Relaxed structures: W3MoS3Se5

One point defect at a time was put into W3MoS3Se5: Se-on-W antisite (next to 2 S and 4 Se); S interstitial. The perfect cell has 24 atoms. Its lattice was held, and the atoms relaxed.

W3MoS3Se5 (Pm), relaxed in r2SCAN+D3(BJ):
{"group": "Pm", "cell": {"a": 5.62, "b": 3.249, "c": 12.903, "beta": 90.43}, "sites": [["Mo", "1a", 0.6735, 0, 0.7506], ["S", "1a", 0.3363, 0, 0.6341], ["S", "1a", 0.6598, 0, 0.1292], ["S", "1b", 0.8417, 0.5, 0.8677], ["Se", "1a", 0.3416, 0, 0.8823], ["Se", "1a", 0.663, 0, 0.379], ["Se", "1b", 0.1578, 0.5, 0.1166], ["Se", "1b", 0.1636, 0.5, 0.3766], ["Se", "1b", 0.8366, 0.5, 0.6189], ["W", "1a", 0.3307, 0, 0.2467], ["W", "1b", 0.171, 0.5, 0.7509], ["W", "1b", 0.8246, 0.5, 0.2473]]}

W3MoS3Se5 (Pm), relaxed in rVV10:
{"group": "Pm", "cell": {"a": 5.708, "b": 3.3, "c": 13.005, "beta": 90.55}, "sites": [["Mo", "1a", 0.6747, 0, 0.7507], ["S", "1a", 0.3369, 0, 0.6335], ["S", "1a", 0.6582, 0, 0.1282], ["S", "1b", 0.8434, 0.5, 0.8684], ["Se", "1a", 0.3435, 0, 0.884], ["Se", "1a", 0.6624, 0, 0.3805], ["Se", "1b", 0.1558, 0.5, 0.1148], ["Se", "1b", 0.1631, 0.5, 0.3779], ["Se", "1b", 0.8369, 0.5, 0.6174], ["W", "1a", 0.3297, 0, 0.2465], ["W", "1b", 0.1721, 0.5, 0.751], ["W", "1b", 0.8233, 0.5, 0.2471]]}

A neutral Se-on-W antisite (next to 2 S and 4 Se) in W3MoS3Se5 (Pm), 24-atom cell, relaxed in r2SCAN+D3(BJ):
24
Lattice="-5.6201 3.2487 0.0206 5.6201 3.2487 -0.0206 0.0494 -3.2487 -12.9032" pbc="T T T"
Se -1.914 0 -11.384
Se 3.706 0 -11.405
S 0.896 -1.624 -11.203
S 0.894 1.624 -11.201
W -0.963 -1.624 -9.69
Mo -3.784 0 -9.674
Mo 1.836 0 -9.694
W -0.965 1.624 -9.691
S -1.895 -0.001 -8.178
S -1.895 3.25 -8.178
Se -4.709 1.624 -7.973
Se 0.91 1.624 -7.994
Se 1.923 0.123 -4.979
Se 1.923 3.126 -4.979
Se -0.944 1.624 -4.823
Se 4.749 1.624 -4.818
Se -3.943 1.624 -3.225
W 0.952 1.624 -3.181
W 3.749 3.165 -3.181
W -1.871 3.332 -3.16
S 1.894 3.136 -1.625
S -3.726 3.361 -1.604
Se -0.923 1.624 -1.511
Se -0.926 4.873 -1.466

A neutral Se-on-W antisite (next to 2 S and 4 Se) in W3MoS3Se5 (Pm), 24-atom cell, relaxed in rVV10:
24
Lattice="-5.7077 3.3001 0.0265 5.7077 3.3001 -0.0265 0.0634 -3.3001 -13.0049" pbc="T T T"
Se -1.94 0.001 -11.496
Se 3.768 -0.001 -11.522
S 0.915 -1.65 -11.303
S 0.913 1.65 -11.301
W -0.971 -1.65 -9.767
Mo 1.871 0 -9.776
W -0.974 1.65 -9.769
Mo -3.837 0 -9.749
S -1.918 -0.001 -8.234
S -1.918 3.301 -8.234
Se -4.774 1.65 -8.014
Se 0.932 1.65 -8.041
Se 1.959 0.132 -5.048
Se 1.959 3.168 -5.048
Se -0.956 1.65 -4.872
Se 4.824 1.65 -4.886
Se -3.989 1.65 -3.244
W 0.974 1.65 -3.199
W 3.811 3.209 -3.204
W -1.896 3.391 -3.178
S 1.933 3.173 -1.608
S -3.775 3.427 -1.582
Se -0.935 1.65 -1.499
Se -0.92 4.95 -1.457

A neutral S interstitial in W3MoS3Se5 (Pm), 24-atom cell, relaxed in r2SCAN+D3(BJ):
25
Lattice="-5.6201 3.2487 0.0206 5.6201 3.2487 -0.0206 0.0494 -3.2487 -12.9032" pbc="T T T"
Se -1.836 -0.09 -11.508
Se 3.761 -0.095 -11.533
S 0.998 -1.714 -11.363
S 0.983 1.511 -11.353
W -0.851 -1.754 -9.876
W -0.859 1.551 -9.852
Mo -3.732 -0.108 -9.843
Mo 1.914 -0.102 -9.822
S -1.815 -0.107 -8.472
S -1.799 3.146 -8.335
Se -4.621 1.502 -8.121
Se 0.989 1.528 -8.111
Se 4.224 2.38 -6.379
Se 1.834 0.1 -4.61
Se 1.828 3.375 -4.587
Se -0.993 1.736 -4.545
S 4.643 1.727 -4.249
W 0.922 1.732 -2.904
W 3.677 3.371 -2.854
W 0.938 4.984 -2.86
W -1.941 3.338 -2.847
S 1.825 3.343 -1.356
S -3.787 3.367 -1.34
Se -0.937 1.724 -1.21
Se -0.954 4.968 -1.189

A neutral S interstitial in W3MoS3Se5 (Pm), 24-atom cell, relaxed in rVV10:
25
Lattice="-5.7077 3.3001 0.0265 5.7077 3.3001 -0.0265 0.0634 -3.3001 -13.0049" pbc="T T T"
Se -1.864 -0.085 -11.61
Se 3.817 -0.091 -11.642
S 1.016 -1.734 -11.46
S 1.002 1.537 -11.45
W -0.858 -1.78 -9.953
Mo -3.794 -0.104 -9.917
Mo 1.945 -0.098 -9.895
W -0.865 1.587 -9.926
S -1.843 -0.097 -8.544
S -1.823 3.201 -8.385
Se -4.69 1.531 -8.153
Se 1.009 1.56 -8.149
Se 4.294 2.416 -6.435
Se 1.872 0.096 -4.675
Se 1.865 3.424 -4.652
Se -1.001 1.758 -4.605
S 4.73 1.742 -4.279
W 0.948 1.754 -2.934
W -1.966 3.38 -2.867
W 3.741 3.422 -2.881
W 0.971 5.058 -2.883
S 1.864 3.39 -1.36
S -3.837 3.418 -1.338
Se -0.937 1.745 -1.203
Se -0.954 5.041 -1.183
